Relaxed structures: Sr7Bi3O2

In Sr7Bi3O2, one Sr atom in 14 (site 3 of 3) was replaced by Ba, La or Pb. All runs used one cell of 24 atoms, in which the atoms and the lattice relaxed.

Sr7Bi3O2 (I4/mmm), relaxed in r2SCAN (our DFT code) (doubtful):
{"group": "I4/mmm", "cell": {"a": 5.06, "c": 28.29}, "sites": [["Bi", "2b", 0, 0, 0.5], ["Bi", "4e", 0, 0, 0.3209], ["O", "4e", 0, 0, 0.0892], ["Sr", "2a", 0, 0, 0], ["Sr", "4e", 0, 0, 0.2008], ["Sr", "8g", 0, 0.5, 0.0939]]}

Sr7Bi3O2 (I4/mmm), relaxed in PBEsol (our DFT code):
{"group": "I4/mmm", "cell": {"a": 5.008, "c": 28.0}, "sites": [["Bi", "2b", 0, 0, 0.5], ["Bi", "4e", 0, 0, 0.3208], ["O", "4e", 0, 0, 0.0893], ["Sr", "2a", 0, 0, 0], ["Sr", "4e", 0, 0, 0.2008], ["Sr", "8g", 0, 0.5, 0.0942]]}

Sr7Bi3O2 (I4/mmm), relaxed in HSE12 (our DFT code):
{"group": "I4/mmm", "cell": {"a": 5.009, "c": 29.032}, "sites": [["Bi", "2b", 0, 0, 0.5], ["Bi", "4e", 0, 0, 0.3213], ["O", "4e", 0, 0, 0.0858], ["Sr", "2a", 0, 0, 0], ["Sr", "4e", 0, 0, 0.2034], ["Sr", "8g", 0, 0.5, 0.0938]]}

Sr7Bi3O2 (I4/mmm), relaxed in rev-vdW-DF2 (CP2K):
{"group": "I4/mmm", "cell": {"a": 5.113, "c": 28.181}, "sites": [["Bi", "2b", 0, 0, 0.5], ["Bi", "4e", 0, 0, 0.3203], ["O", "4e", 0, 0, 0.0908], ["Sr", "2a", 0, 0, 0], ["Sr", "4e", 0, 0, 0.1989], ["Sr", "8g", 0, 0.5, 0.0939]]}

Ba substituting for Sr (site 3 of 3) in Sr7Bi3O2 (I4/mmm), 1 in 14, relaxed in r2SCAN (our DFT code):
24
Lattice="-5.0277 5.0816 0 -5.0279 -5.0818 0 -2.514 -2.5409 14.4742" pbc="T T T"
O -5.028 -4.987 2.445
O -5.028 -0.095 2.445
Sr -5.028 -2.541 2.742
Sr -7.542 0 2.732
Sr -2.514 0 2.732
Ba -5.028 2.541 2.685
Bi -7.515 -2.541 5.247
Bi -2.541 -2.541 5.247
Sr -5.029 -5.077 5.947
Sr -5.027 -0.005 5.947
Sr -7.539 -2.534 8.669
Sr -7.544 2.534 8.669
Bi -10.053 -0.002 9.327
Bi -5.031 0.002 9.327
Sr -7.542 -5.082 11.745
Sr -10.056 -2.541 11.728
Sr -5.028 -2.541 11.73
Sr -7.542 0 11.783
O -7.542 -2.543 11.904
O -2.514 -2.539 11.904
Sr -7.541 -7.583 14.442
Bi -5.038 -5.082 14.4
Sr -7.542 -2.581 14.442
Bi -5.017 0 14.4

Ba substituting for Sr (site 3 of 3) in Sr7Bi3O2 (I4/mmm), 1 in 14, relaxed in PBEsol (our DFT code):
24
Lattice="-4.9968 5.053 0 -4.9969 -5.0531 0 -2.4985 -2.5265 14.1313" pbc="T T T"
O -4.997 -4.962 2.443
O -4.997 -0.091 2.443
Ba -4.997 2.526 2.626
Sr -4.997 -2.527 2.674
Sr -7.495 0 2.674
Sr -2.498 0 2.674
Bi -7.471 -2.527 5.118
Bi -2.523 -2.526 5.118
Sr -4.997 -5.042 5.756
Sr -4.997 -0.011 5.756
Sr -7.493 -2.52 8.493
Sr -7.497 2.52 8.493
Bi -9.991 -0.002 9.094
Bi -5 0.002 9.094
Sr -9.994 -2.527 11.448
Sr -4.997 -2.527 11.448
Sr -7.495 -5.053 11.466
Sr -7.495 0 11.496
O -7.495 -2.526 11.582
O -2.499 -2.527 11.582
Sr -7.495 -7.546 14.106
Bi -5.009 -5.053 14.075
Sr -7.496 -2.56 14.106
Bi -4.985 0 14.075

Ba substituting for Sr (site 3 of 3) in Sr7Bi3O2 (I4/mmm), 1 in 14, relaxed in HSE06 (our DFT code):
24
Lattice="-5.0094 5.0663 0 -5.0095 -5.0664 0 -2.5047 -2.5332 14.6256" pbc="T T T"
O -5.009 -4.977 2.437
O -5.009 -0.089 2.437
Ba -5.009 2.533 2.709
Sr -5.009 -2.533 2.762
Sr -7.514 0 2.756
Sr -2.505 0 2.755
Bi -7.492 -2.533 5.291
Bi -2.527 -2.534 5.291
Sr -5.011 -5.062 6.036
Sr -5.008 -0.004 6.036
Sr -7.513 -2.527 8.725
Sr -7.515 2.527 8.725
Bi -10.016 -0.001 9.431
Bi -5.012 0.001 9.431
Sr -7.514 -5.066 11.874
Sr -10.019 -2.533 11.855
Sr -5.009 -2.533 11.857
Sr -7.514 0 11.915
O -7.514 -2.537 12.074
O -2.504 -2.529 12.074
Sr -7.514 -7.558 14.593
Bi -5.016 -5.066 14.551
Sr -7.515 -2.575 14.593
Bi -5.003 0 14.551

Ba substituting for Sr (site 3 of 3) in Sr7Bi3O2 (I4/mmm), 1 in 14, relaxed in HSE12 (our DFT code):
24
Lattice="-5.0009 5.0583 0 -5.001 -5.0585 0 -2.5005 -2.5292 14.6219" pbc="T T T"
O -5.001 -4.968 2.432
O -5.001 -0.09 2.432
Ba -5.001 2.529 2.702
Sr -5.001 -2.529 2.761
Sr -7.501 0 2.755
Sr -2.5 0 2.754
Bi -7.48 -2.529 5.293
Bi -2.522 -2.53 5.293
Sr -5.003 -5.057 6.036
Sr -4.999 -0.002 6.036
Sr -7.5 -2.523 8.728
Sr -7.503 2.523 8.728
Bi -9.999 -0.001 9.429
Bi -5.004 0.001 9.429
Sr -7.501 -5.058 11.873
Sr -10.002 -2.529 11.853
Sr -5.001 -2.529 11.855
Sr -7.501 0 11.916
O -7.502 -2.534 12.07
O -2.5 -2.525 12.07
Bi -5.008 -5.058 14.543
Bi -4.994 0 14.543
Sr -7.501 -7.546 14.588
Sr -7.502 -2.571 14.588

La substituting for Sr (site 3 of 3) in Sr7Bi3O2 (I4/mmm), 1 in 14, relaxed in r2SCAN (our DFT code):
24
Lattice="-5.0196 4.9931 0 -5.0197 -4.9932 0 -2.5099 -2.4966 14.5498" pbc="T T T"
O -10.039 -0.043 2.491
O -5.02 0.043 2.491
Sr -5.02 -2.497 2.746
La -5.02 2.497 2.679
Sr -7.53 0 2.761
Sr -2.51 0 2.759
Bi -7.542 -2.496 5.226
Bi -7.517 2.496 5.226
Sr -10.041 -0.042 5.947
Sr -5.018 0.042 5.947
Sr -7.523 -2.492 8.654
Sr -2.516 -2.501 8.654
Bi -10.039 -0.001 9.365
Bi -5.02 0.001 9.365
Sr -7.53 -4.993 11.811
Sr -10.039 -2.497 11.789
Sr -5.02 -2.497 11.793
Sr -7.53 0 11.843
O -7.53 -2.499 12.02
O -2.51 -2.494 12.02
Bi -10.027 -4.993 14.53
Bi -5.032 -4.993 14.53
Sr -7.531 -2.499 14.525
Sr -2.509 -2.494 14.525

La substituting for Sr (site 3 of 3) in Sr7Bi3O2 (I4/mmm), 1 in 14, relaxed in PBEsol (our DFT code):
24
Lattice="-4.9928 4.9689 0 -4.993 -4.9691 0 -2.4965 -2.4845 14.1723" pbc="T T T"
Bi -7.49 -2.485 0.011
Bi -2.496 -2.484 0.011
O -9.986 -0.042 2.497
O -4.993 0.042 2.497
La -4.993 2.484 2.625
Sr -4.993 -2.485 2.678
Sr -7.489 0 2.678
Sr -2.496 0 2.676
Bi -7.515 -2.484 5.075
Bi -7.463 2.484 5.075
Sr -9.987 -0.022 5.729
Sr -4.991 0.022 5.729
Sr -7.482 -2.481 8.451
Sr -2.504 -2.489 8.451
Bi -9.984 -0.002 9.105
Bi -4.994 0.002 9.105
Sr -7.489 -4.969 11.5
Sr -9.986 -2.485 11.485
Sr -4.993 -2.485 11.49
Sr -7.489 0 11.528
O -7.489 -2.487 11.675
O -2.497 -2.483 11.675
Sr -7.488 -7.445 14.16
Sr -7.491 -2.493 14.16

La substituting for Sr (site 3 of 3) in Sr7Bi3O2 (I4/mmm), 1 in 14, relaxed in HSE06 (our DFT code):
24
Lattice="-5.0082 4.9795 0 -5.0082 -4.9795 0 -2.5041 -2.4898 14.6781" pbc="T T T"
O -10.016 -0.059 2.482
O -5.008 0.059 2.482
La -5.008 2.49 2.697
Sr -5.008 -2.49 2.77
Sr -7.512 0 2.784
Sr -2.504 0 2.783
Bi -7.53 -2.489 5.26
Bi -7.495 2.489 5.26
Sr -10.019 -0.05 6.025
Sr -5.006 0.05 6.025
Sr -7.509 -2.485 8.706
Sr -7.515 2.485 8.706
Bi -5.008 -4.979 9.457
Bi -5.009 0 9.457
Sr -7.512 -4.98 11.913
Sr -10.016 -2.49 11.9
Sr -5.008 -2.49 11.903
Sr -7.512 0 11.949
O -7.513 -2.494 12.158
O -2.504 -2.486 12.158
Sr -7.513 -2.495 14.649
Sr -2.503 -2.484 14.649
Bi -10.008 -4.98 14.661
Bi -5.016 -4.979 14.661

La substituting for Sr (site 3 of 3) in Sr7Bi3O2 (I4/mmm), 1 in 14, relaxed in HSE12 (our DFT code):
24
Lattice="-5.0033 4.9738 0 -5.0034 -4.9738 0 -2.5017 -2.4869 14.6577" pbc="T T T"
O -10.006 -0.056 2.476
O -5.004 0.056 2.476
La -5.003 2.487 2.691
Sr -5.003 -2.487 2.768
Sr -7.505 0 2.78
Sr -2.502 0 2.779
Bi -7.519 -2.486 5.257
Bi -7.491 2.486 5.257
Sr -10.009 -0.055 6.019
Sr -5.001 0.055 6.019
Sr -7.502 -2.482 8.701
Sr -7.508 2.482 8.701
Bi -5.003 -4.973 9.446
Bi -5.004 0 9.446
Sr -7.505 -4.974 11.896
Sr -10.007 -2.487 11.886
Sr -5.003 -2.487 11.889
Sr -7.505 0 11.932
O -7.506 -2.491 12.135
O -2.501 -2.483 12.135
Bi -9.997 -4.974 14.633
Bi -5.013 -4.974 14.633
Sr -7.506 -2.491 14.626
Sr -2.501 -2.483 14.626

Pb substituting for Sr (site 3 of 3) in Sr7Bi3O2 (I4/mmm), 1 in 14, relaxed in r2SCAN (our DFT code) (doubtful):
24
Lattice="-5.1265 5.0121 0 -5.1235 -5.009 0 -2.5618 -2.5045 14.1138" pbc="T T T"
Sr -5.127 0.248 0.108
Sr -5.125 4.766 0.108
O -5.124 -4.891 2.621
O -5.125 -0.117 2.621
Sr -5.124 -2.504 2.669
Sr -7.688 0.002 2.68
Sr -2.563 0.001 2.679
Pb -5.126 2.507 2.864
Bi -7.521 -2.504 5.084
Bi -2.728 -2.504 5.084
Sr -10.246 -0.12 5.52
Sr -5.129 0.124 5.52
Sr -7.608 -2.526 8.408
Sr -2.64 -2.481 8.408
Bi -10.259 -0.024 9.027
Bi -5.116 0.028 9.027
Sr -7.688 0.002 11.308
Sr -7.686 -5.008 11.474
Sr -10.249 -2.502 11.473
Sr -5.124 -2.504 11.497
O -7.677 -2.457 11.597
O -7.698 2.461 11.597
Bi -10.103 -5.006 13.996
Bi -5.269 -5.011 13.996

Pb substituting for Sr (site 3 of 3) in Sr7Bi3O2 (I4/mmm), 1 in 14, relaxed in PBEsol (our DFT code):
24
Lattice="-5.0624 4.9777 0 -5.0604 -4.9758 0 -2.5302 -2.4879 13.9281" pbc="T T T"
Sr -5.063 0.21 0.091
Sr -5.061 4.768 0.091
O -5.061 -4.861 2.607
Sr -5.061 -2.487 2.631
O -5.061 -0.114 2.607
Sr -7.592 0.001 2.636
Sr -2.531 0 2.634
Pb -5.062 2.489 2.807
Bi -7.479 -2.487 5.006
Bi -2.643 -2.487 5.006
Sr -10.121 -0.087 5.443
Sr -5.063 0.09 5.443
Sr -7.534 -2.504 8.311
Sr -2.587 -2.471 8.311
Bi -10.132 -0.018 8.899
Bi -5.052 0.021 8.899
Sr -7.592 0.001 11.173
Sr -7.591 -4.975 11.311
Sr -10.122 -2.486 11.325
Sr -5.061 -2.487 11.341
O -7.585 -2.45 11.442
O -7.6 2.452 11.442
Bi -10.001 -4.974 13.841
Bi -5.182 -4.977 13.841

Pb substituting for Sr (site 3 of 3) in Sr7Bi3O2 (I4/mmm), 1 in 14, relaxed in HSE06 (our DFT code):
24
Lattice="-5.1136 5.0114 0 -5.1103 -5.0081 0 -2.5551 -2.504 14.1703" pbc="T T T"
Sr -5.114 0.236 0.106
Sr -5.111 4.777 0.106
O -5.111 -4.885 2.611
O -5.112 -0.122 2.611
Sr -5.111 -2.503 2.682
Sr -7.668 0.002 2.684
Sr -2.556 0.001 2.684
Pb -5.113 2.507 2.881
Bi -7.521 -2.503 5.087
Bi -2.701 -2.503 5.087
Sr -10.22 -0.108 5.561
Sr -5.116 0.113 5.561
Sr -7.579 -2.524 8.42
Sr -2.643 -2.483 8.42
Bi -10.233 -0.025 9.066
Bi -5.103 0.03 9.066
Sr -7.668 0.002 11.368
Sr -7.666 -5.007 11.526
Sr -10.223 -2.502 11.52
Sr -5.111 -2.503 11.546
O -7.657 -2.454 11.669
O -7.679 2.459 11.669
Bi -10.088 -5.005 14.056
Bi -5.245 -5.01 14.056

Pb substituting for Sr (site 3 of 3) in Sr7Bi3O2 (I4/mmm), 1 in 14, relaxed in HSE12 (our DFT code):
24
Lattice="-5.117 5.0037 0 -5.1134 -5.0001 0 -2.5567 -2.5 14.1264" pbc="T T T"
Sr -5.117 0.255 0.116
Sr -5.115 4.75 0.116
O -5.114 -4.879 2.615
O -5.115 -0.119 2.615
Sr -5.114 -2.499 2.673
Sr -7.673 0.003 2.676
Sr -2.558 0.001 2.676
Pb -5.116 2.503 2.89
Bi -7.511 -2.499 5.068
Bi -2.718 -2.499 5.068
Sr -10.226 -0.124 5.528
Sr -5.12 0.129 5.528
Sr -7.582 -2.522 8.393
Sr -2.647 -2.477 8.393
Bi -10.24 -0.026 9.035
Bi -5.106 0.031 9.035
Sr -7.673 0.003 11.325
Sr -7.671 -4.999 11.494
Sr -10.23 -2.497 11.485
Sr -5.114 -2.499 11.511
O -7.661 -2.447 11.629
O -7.685 2.452 11.629
Bi -10.084 -4.997 14.009
Bi -5.258 -5.002 14.009

Pb substituting for Sr (site 3 of 3) in Sr7Bi3O2 (I4/mmm), 1 in 14, relaxed in rev-vdW-DF2 (CP2K):
24
Lattice="-5.1526 5.0703 0 -5.1502 -5.068 0 -2.5751 -2.534 14.1593" pbc="T T T"
Sr -5.152 0.202 0.081
Sr -5.152 4.87 0.081
O -5.152 -4.943 2.627
O -5.15 -0.124 2.627
Sr -5.151 -2.533 2.682
Sr -7.727 0.002 2.688
Sr -2.576 0.001 2.688
Pb -5.152 2.536 2.831
Bi -7.594 -2.533 5.121
Bi -2.708 -2.533 5.121
Sr -10.301 -0.093 5.555
Sr -5.153 0.097 5.555
Sr -7.673 -2.549 8.495
Sr -2.629 -2.517 8.495
Bi -10.311 -0.018 9.049
Bi -5.143 0.021 9.049
Sr -7.727 0.002 11.365
Sr -7.726 -5.067 11.502
Sr -10.302 -2.532 11.498
Sr -5.151 -2.533 11.512
O -7.717 -2.494 11.585
O -7.737 2.498 11.585
Bi -10.178 -5.066 14.06
Bi -5.274 -5.069 14.06
